Cubic HfMnAuRh from first principles

This crystal was modelled from HfMnIrRh (F-43m) by replacing Ir by Ru, then replacing Ru by Au.

Method
We optimised the atoms and lattice with plane-wave r2SCAN in our DFT code, keeping the symmetry. For comparison we relaxed it with the hybrid HSE06 (our DFT code) and PBEsol (our DFT code).

Computing times, on virtual CPUs of a shared AMD EPYC server
Method | k-points | One run
r2SCAN (our DFT code) | 10×10×10 | 70 s on 1 CPU
r2SCAN (VASP) | 10×10×10 | not given
PBEsol (our DFT code) | 10×10×10 | 45 s on 1 CPU
SCAN (VASP) | 10×10×10 | not given
OFR2 (VASP) | 10×10×10 | not given
HSE06 (our DFT code) | 8×8×8 | 64 s on 8 CPUs
PBEsol+DMFT (w2dynamics) | 16×16×16 | not given
One run is the wall time to compute the 4-atom cell from scratch, at fixed geometry with those k-points, plus any analysis of its bands, orbitals and charges, which differs between methods. DMFT's k-points and times are for primitive cells, which can have fewer atoms, and one run covers its bands and all the iterations of its loop.

A machine-learned potential finds that this structure, once disturbed, distorts and gains at least 66 meV per atom. The formation energy's elemental references include antiferromagnetic fcc Mn. HSE06 tends to make a metal's bands too wide and its moments too large, so a GGA is often nearer to measurement. The density of states is a broadened average over interpolated bands, and can be 20% or more from the value at the Fermi level itself. Bulk HfMnAuRh was computed with parallel spins. At its relaxed geometry under PBEsol, one antiparallel start ends about 15 meV per magnetic atom higher, and no other order was tried.

Structure
data_HfMnAuRh
_symmetry_space_group_name_H-M 'F-43m'
_symmetry_Int_Tables_number 216
_cell_length_a 6.464
_cell_length_b 6.464
_cell_length_c 6.464
_cell_angle_alpha 90
_cell_angle_beta 90
_cell_angle_gamma 90
loop_
_atom_site_label
_atom_site_fract_x
_atom_site_fract_y
_atom_site_fract_z
Mn1 0 0 0.5
Rh1 0.25 0.25 0.25
Hf1 0 0 0
Au1 0.25 0.25 0.75

Properties
Property | r2SCAN | HSE06 | PBEsol
Formation energy (eV/atom) | −0.542 | −0.614 | −0.323
Spin moment per atom (μB) | 1.17 | 1.24 | 1.09
Volume per atom (Å³) | 16.88 | 17.11 | 16.34
Density of states at E_F (states/eV per atom) | 0.57 | 0.45 | 0.73
Highest phonon at Γ (cm⁻¹) | 181 | 187 | 179

It has no band gap in r2SCAN. It has none in HSE06 either. Dynamical mean-field theory (PBEsol+DMFT in w2dynamics; U = 6 eV and J = 0.76 eV on Mn d; U = 4.5 eV and J = 0.67 eV on Rh d) describes the paramagnet at 600 K. Such results depend on U and J. The paramagnet is a metal whose carriers scatter strongly off the large moments of Mn, so no mass enhancement is given. It has unscreened d moments of up to 3.9 μB.

Stability
At 0 K, r2SCAN finds no imaginary vibration at the zone centre, though PBEsol finds almost no stiffness against one strain.